Relaxed structures: TiMo2Si6

One point defect at a time was put into TiMo2Si6: Ti vacancy; Mo vacancy; B interstitial. The perfect cell has 36 atoms. Its lattice was held, and the atoms relaxed.

TiMo2Si6 (C222), relaxed in PBE:
{"group": "C222", "cell": {"a": 4.703, "b": 8.096, "c": 6.492}, "sites": [["Mo", "4k", 0.25, 0.25, 0.8317], ["Si", "4h", 0, 0.1574, 0.5], ["Si", "8l", 0.2435, 0.0827, 0.1682], ["Ti", "2c", 0, 0.5, 0.5]]}

A neutral Ti vacancy in TiMo2Si6 (C222), 36-atom cell, relaxed in PBE:
{"group": "F222", "cell": {"a": 9.406, "b": 12.985, "c": 16.193}, "sites": [["Mo", "16k", 0.1219, 0.0846, 0.8745], ["Mo", "16k", 0.1277, 0.0821, 0.3755], ["Si", "8h", 0.25, 0.25, 0.0787], ["Si", "8h", 0.25, 0.25, 0.5791], ["Si", "16k", 0.0019, 0.2473, 0.3264], ["Si", "16k", 0.1215, 0.0825, 0.7095], ["Si", "16k", 0.1279, 0.0836, 0.042], ["Si", "16k", 0.1292, 0.0846, 0.5416], ["Si", "16k", 0.1326, 0.0885, 0.2095], ["Ti", "4d", 0.25, 0.25, 0.75], ["Ti", "8f", 0, 0.2497, 0]]}

A neutral Mo vacancy in TiMo2Si6 (C222), 36-atom cell, relaxed in PBE:
{"group": "C2", "cell": {"a": 9.406, "b": 12.985, "c": 9.363, "beta": 120.15}, "sites": [["Mo", "2a", 0, 0.8348, 0], ["Mo", "2b", 0, 0.3333, 0.5], ["Mo", "2b", 0, 0.8337, 0.5], ["Mo", "4c", 0.248, 0.1659, 0.4989], ["Mo", "4c", 0.249, 0.1653, 0.9978], ["Si", "4c", 0.0763, 0.1717, 0.1566], ["Si", "4c", 0.0867, 0.666, 0.6679], ["Si", "4c", 0.0874, 0.1662, 0.6689], ["Si", "4c", 0.0893, 0.6669, 0.1689], ["Si", "4c", 0.1565, 0.495, 0.0796], ["Si", "4c", 0.1661, 0.3342, 0.3259], ["Si", "4c", 0.1673, 0.3343, 0.8342], ["Si", "4c", 0.1689, 0.8335, 0.3326], ["Si", "4c", 0.1719, 0.0012, 0.0942], ["Si", "4c", 0.1725, 0.0003, 0.5937], ["Si", "4c", 0.1737, 0.499, 0.5935], ["Si", "4c", 0.1756, 0.8318, 0.8355], ["Ti", "4c", 0.0004, 0.5014, 0.2524], ["Ti", "4c", 0.0034, 0.9994, 0.7527]]}

A neutral B interstitial in TiMo2Si6 (C222), 36-atom cell, relaxed in PBE:
{"group": "C2", "cell": {"a": 9.406, "b": 12.985, "c": 9.363, "beta": 120.15}, "sites": [["B", "2b", 0, 0.8311, 0.5], ["Mo", "4c", 0.0014, 0.4163, 0.2508], ["Mo", "4c", 0.0027, 0.9149, 0.254], ["Mo", "4c", 0.2472, 0.0791, 0.2491], ["Mo", "4c", 0.2489, 0.0831, 0.7524], ["Si", "4c", 0.0788, 0.2488, 0.6598], ["Si", "4c", 0.0801, 0.248, 0.1593], ["Si", "4c", 0.0806, 0.0859, 0.4152], ["Si", "4c", 0.0807, 0.0821, 0.9181], ["Si", "4c", 0.0813, 0.7487, 0.1578], ["Si", "4c", 0.0817, 0.5818, 0.9206], ["Si", "4c", 0.0824, 0.7346, 0.6916], ["Si", "4c", 0.0837, 0.581, 0.4216], ["Si", "4c", 0.1607, 0.9139, 0.0781], ["Si", "4c", 0.1618, 0.4122, 0.585], ["Si", "4c", 0.1647, 0.4133, 0.0822], ["Si", "4c", 0.1885, 0.9278, 0.5835], ["Ti", "4c", 0.2439, 0.7486, 0.4971], ["Ti", "4c", 0.2483, 0.248, 0.9975]]}
